Relaxed structures: RuNi5

Films of RuNi5 were cut with (001) or (010) faces. Each has the bulk's composition, and bare surfaces. Indices refer to the conventional cell of the ordered crystal (Pmmn). On the cubic axes of the simpler crystal in which Ni and Ru aren't told apart, (001) is of the type {110} and (010) is of the type {110}. The in-plane lattice was held at the bulk's, and all atoms relaxed.

RuNi5 (Pmmn), spin-polarized, relaxed in r2SCAN+rVV10:
{"group": "Pmmn", "origin": 2, "cell": {"a": 3.55, "b": 7.503, "c": 5.011}, "sites": [["Ni", "2a", 0.25, 0.25, 0.126], ["Ni", "4e", 0.25, 0.5833, 0.6301], ["Ni", "4e", 0.25, 0.5841, 0.12], ["Ru", "2a", 0.25, 0.25, 0.6256]]}

The (001) surface of RuNi5 (Pmmn), 10.0 Å film, spin-polarized, relaxed in r2SCAN:
24
Lattice="3.5639 0 0 0 7.5293 0 0 0 21.7273" pbc="T T F"
Ru 1.782 3.765 6.502
Ni 1.782 1.227 6.639
Ni 1.782 6.303 6.639
Ni 0 0 7.711
Ni 0 2.506 7.674
Ni 0 5.024 7.674
Ni 1.782 1.255 8.97
Ni 1.782 3.765 8.951
Ni 1.782 6.275 8.97
Ni 0 2.512 10.21
Ni 0 5.017 10.21
Ru 0 0 10.252
Ni 1.782 1.253 11.517
Ru 1.782 3.765 11.475
Ni 1.782 6.277 11.517
Ni 0 0 12.776
Ni 0 2.51 12.757
Ni 0 5.019 12.757
Ni 1.782 3.765 14.016
Ni 1.782 1.259 14.053
Ni 1.782 6.27 14.053
Ni 0 2.538 15.089
Ni 0 4.991 15.089
Ru 0 0 15.225

The (001) surface of RuNi5 (Pmmn), 10.0 Å film, spin-polarized, relaxed in PBEsol:
24
Lattice="3.5139 0 0 0 7.4787 0 0 0 21.7273" pbc="T T F"
Ni 1.757 1.246 6.639
Ru 1.757 3.739 6.553
Ni 1.757 6.233 6.639
Ni 0 0 7.705
Ni 0 2.485 7.707
Ni 0 4.994 7.707
Ni 1.757 1.243 8.998
Ni 1.757 3.739 8.985
Ni 1.757 6.236 8.998
Ru 0 0 10.242
Ni 0 2.488 10.241
Ni 0 4.991 10.241
Ni 1.757 1.252 11.486
Ru 1.757 3.739 11.485
Ni 1.757 6.227 11.486
Ni 0 0 12.742
Ni 0 2.496 12.729
Ni 0 4.982 12.729
Ni 1.757 1.254 14.02
Ni 1.757 3.739 14.023
Ni 1.757 6.225 14.02
Ni 0 2.494 15.088
Ni 0 4.985 15.088
Ru 0 0 15.174

The (001) surface of RuNi5 (Pmmn), 10.0 Å film, spin-polarized, relaxed in r2SCAN+rVV10:
24
Lattice="3.5502 0 0 0 7.503 0 0 0 21.7273" pbc="T T F"
Ru 1.775 3.751 6.507
Ni 1.775 1.223 6.646
Ni 1.775 6.28 6.646
Ni 0 0 7.721
Ni 0 2.497 7.687
Ni 0 5.006 7.687
Ni 1.775 1.252 8.976
Ni 1.775 3.751 8.956
Ni 1.775 6.251 8.976
Ni 0 2.503 10.212
Ni 0 5 10.212
Ru 0 0 10.253
Ni 1.775 1.248 11.515
Ru 1.775 3.751 11.474
Ni 1.775 6.255 11.515
Ni 0 0 12.771
Ni 0 2.5 12.751
Ni 0 5.003 12.751
Ni 1.775 1.254 14.04
Ni 1.775 3.751 14.006
Ni 1.775 6.249 14.04
Ni 0 2.529 15.082
Ni 0 4.974 15.082
Ru 0 0 15.22

The (010) surface of RuNi5 (Pmmn), 11.2 Å film, spin-polarized, relaxed in r2SCAN+rVV10:
18
Lattice="5.0108 0 0 0 3.5502 0 0 0 22.9862" pbc="T T F"
Ni 0.591 1.775 6.602
Ni 3.178 1.775 6.573
Ru 1.876 0 7.684
Ni 4.369 0 7.762
Ni 0.601 1.775 9.002
Ni 3.148 1.775 9.015
Ni 1.851 0 10.231
Ni 4.402 0 10.258
Ni 0.628 1.775 11.493
Ru 3.126 1.775 11.493
Ni 4.402 0 12.728
Ni 1.851 0 12.755
Ni 0.601 1.775 13.985
Ni 3.148 1.775 13.971
Ni 4.369 0 15.225
Ru 1.876 0 15.302
Ni 0.591 1.775 16.384
Ni 3.178 1.775 16.413
